Relaxed structures: PbBiO2I

In PbBiO2I, every Pb atom was replaced by Ca, Ge or Cd. Each began in the structure of PbBiO2I, and the atoms and the lattice relaxed within its symmetry.

PbBiO2I (I4mm), relaxed in HSE06 (VASP):
{"group": "I4mm", "cell": {"a": 4.016, "c": 14.007}, "sites": [["Bi", "2a", 0, 0, 0.6738], ["I", "2a", 0, 0, 0.3301], ["O", "4b", 0, 0.5, 0.0976], ["Pb", "2a", 0, 0, 0.0033]]}

PbBiO2I (I4mm), relaxed in PBEsol (VASP):
{"group": "I4mm", "cell": {"a": 4.01, "c": 13.58}, "sites": [["Bi", "2a", 0, 0, 0.6769], ["I", "2a", 0, 0, 0.3314], ["O", "4b", 0, 0.5, 0.097], ["Pb", "2a", 0, 0, 0]]}

PbBiO2I (I4mm), relaxed in r2SCAN (VASP):
{"group": "I4mm", "cell": {"a": 4.037, "c": 13.927}, "sites": [["Bi", "2a", 0, 0, 0.6742], ["I", "2a", 0, 0, 0.3313], ["O", "4b", 0, 0.5, 0.0973], ["Pb", "2a", 0, 0, 0.0023]]}

PbBiO2I (I4mm), relaxed in AM05 (Quantum ESPRESSO):
{"group": "I4mm", "cell": {"a": 4.018, "c": 13.802}, "sites": [["Bi", "2a", 0, 0, 0.6762], ["I", "2a", 0, 0, 0.3294], ["O", "4b", 0, 0.5, 0.0972], ["Pb", "2a", 0, 0, 0.0024]]}

CaBiO2I (I4mm), relaxed in HSE06 (VASP):
{"group": "I4mm", "cell": {"a": 3.988, "c": 13.577}, "sites": [["Bi", "2a", 0, 0, 0.6639], ["Ca", "2a", 0, 0, 0.0045], ["I", "2a", 0, 0, 0.3532], ["O", "4b", 0, 0.5, 0.0904]]}

CaBiO2I (I4mm), relaxed in PBEsol (VASP):
{"group": "I4mm", "cell": {"a": 3.979, "c": 13.167}, "sites": [["Bi", "2a", 0, 0, 0.6682], ["Ca", "2a", 0, 0, 0.0041], ["I", "2a", 0, 0, 0.3499], ["O", "4b", 0, 0.5, 0.09]]}

CaBiO2I (I4mm), relaxed in r2SCAN (VASP):
{"group": "I4mm", "cell": {"a": 4.002, "c": 13.495}, "sites": [["Bi", "2a", 0, 0, 0.6649], ["Ca", "2a", 0, 0, 0.0037], ["I", "2a", 0, 0, 0.3536], ["O", "4b", 0, 0.5, 0.09]]}

CaBiO2I (I4mm), relaxed in AM05 (Quantum ESPRESSO):
{"group": "I4mm", "cell": {"a": 3.991, "c": 13.346}, "sites": [["Bi", "2a", 0, 0, 0.6667], ["Ca", "2a", 0, 0, 0.0053], ["I", "2a", 0, 0, 0.3504], ["O", "4b", 0, 0.5, 0.0899]]}

GeBiO2I (I4mm), unstable to distortion according to a learned potential, relaxed in PBEsol (VASP):
{"group": "I4mm", "cell": {"a": 3.88, "c": 13.055}, "sites": [["Bi", "2a", 0, 0, 0.6814], ["Ge", "2a", 0, 0, 0.0134], ["I", "2a", 0, 0, 0.3315], ["O", "4b", 0, 0.5, 0.088]]}

GeBiO2I (I4mm), unstable to distortion according to a learned potential, relaxed in r2SCAN (VASP):
{"group": "I4mm", "cell": {"a": 3.893, "c": 13.663}, "sites": [["Bi", "2a", 0, 0, 0.6789], ["Ge", "2a", 0, 0, 0.0185], ["I", "2a", 0, 0, 0.3256], ["O", "4b", 0, 0.5, 0.0896]]}

GeBiO2I (I4mm), unstable to distortion according to a learned potential, relaxed in AM05 (Quantum ESPRESSO):
{"group": "I4mm", "cell": {"a": 3.884, "c": 13.468}, "sites": [["Bi", "2a", 0, 0, 0.6804], ["Ge", "2a", 0, 0, 0.0176], ["I", "2a", 0, 0, 0.3257], ["O", "4b", 0, 0.5, 0.0893]]}

CdBiO2I (I4mm), unstable to distortion according to a learned potential, relaxed in HSE06 (VASP):
{"group": "I4mm", "cell": {"a": 3.962, "c": 13.356}, "sites": [["Bi", "2a", 0, 0, 0.6653], ["Cd", "2a", 0, 0, 0.0028], ["I", "2a", 0, 0, 0.3563], ["O", "4b", 0, 0.5, 0.0889]]}

CdBiO2I (I4mm), unstable to distortion according to a learned potential, relaxed in PBEsol (VASP):
{"group": "I4mm", "cell": {"a": 3.957, "c": 12.927}, "sites": [["Bi", "2a", 0, 0, 0.6698], ["Cd", "2a", 0, 0, 0.0014], ["I", "2a", 0, 0, 0.3544], ["O", "4b", 0, 0.5, 0.0883]]}

CdBiO2I (I4mm), unstable to distortion according to a learned potential, relaxed in r2SCAN (VASP):
{"group": "I4mm", "cell": {"a": 3.978, "c": 13.257}, "sites": [["Bi", "2a", 0, 0, 0.6665], ["Cd", "2a", 0, 0, 0.0026], ["I", "2a", 0, 0, 0.3563], ["O", "4b", 0, 0.5, 0.0884]]}

CdBiO2I (I4mm), unstable to distortion according to a learned potential, relaxed in AM05 (Quantum ESPRESSO):
{"group": "I4mm", "cell": {"a": 3.967, "c": 13.069}, "sites": [["Bi", "2a", 0, 0, 0.6686], ["Cd", "2a", 0, 0, 0.0026], ["I", "2a", 0, 0, 0.3545], ["O", "4b", 0, 0.5, 0.0883]]}

CaBiO2I (I4mm), held on the lattice of PbBiO2I, relaxed in HSE06 (VASP):
{"group": "I4mm", "cell": {"a": 4.016, "c": 14.01}, "sites": [["Bi", "2a", 0, 0, 0.6603], ["Ca", "2a", 0, 0, 0.0059], ["I", "2a", 0, 0, 0.3562], ["O", "4b", 0, 0.5, 0.0899]]}

CaBiO2I (I4mm), held on the lattice of PbBiO2I, relaxed in PBEsol (VASP):
{"group": "I4mm", "cell": {"a": 4.01, "c": 13.58}, "sites": [["Bi", "2a", 0, 0, 0.6652], ["Ca", "2a", 0, 0, 0.0065], ["I", "2a", 0, 0, 0.3508], ["O", "4b", 0, 0.5, 0.0899]]}

CaBiO2I (I4mm), held on the lattice of PbBiO2I, relaxed in r2SCAN (VASP):
{"group": "I4mm", "cell": {"a": 4.037, "c": 13.927}, "sites": [["Bi", "2a", 0, 0, 0.6613], ["Ca", "2a", 0, 0, 0.0056], ["I", "2a", 0, 0, 0.3561], ["O", "4b", 0, 0.5, 0.0896]]}

CaBiO2I (I4mm), held on the lattice of PbBiO2I, relaxed in AM05 (Quantum ESPRESSO):
{"group": "I4mm", "cell": {"a": 4.018, "c": 13.805}, "sites": [["Bi", "2a", 0, 0, 0.6633], ["Ca", "2a", 0, 0, 0.0073], ["I", "2a", 0, 0, 0.3524], ["O", "4b", 0, 0.5, 0.0897]]}
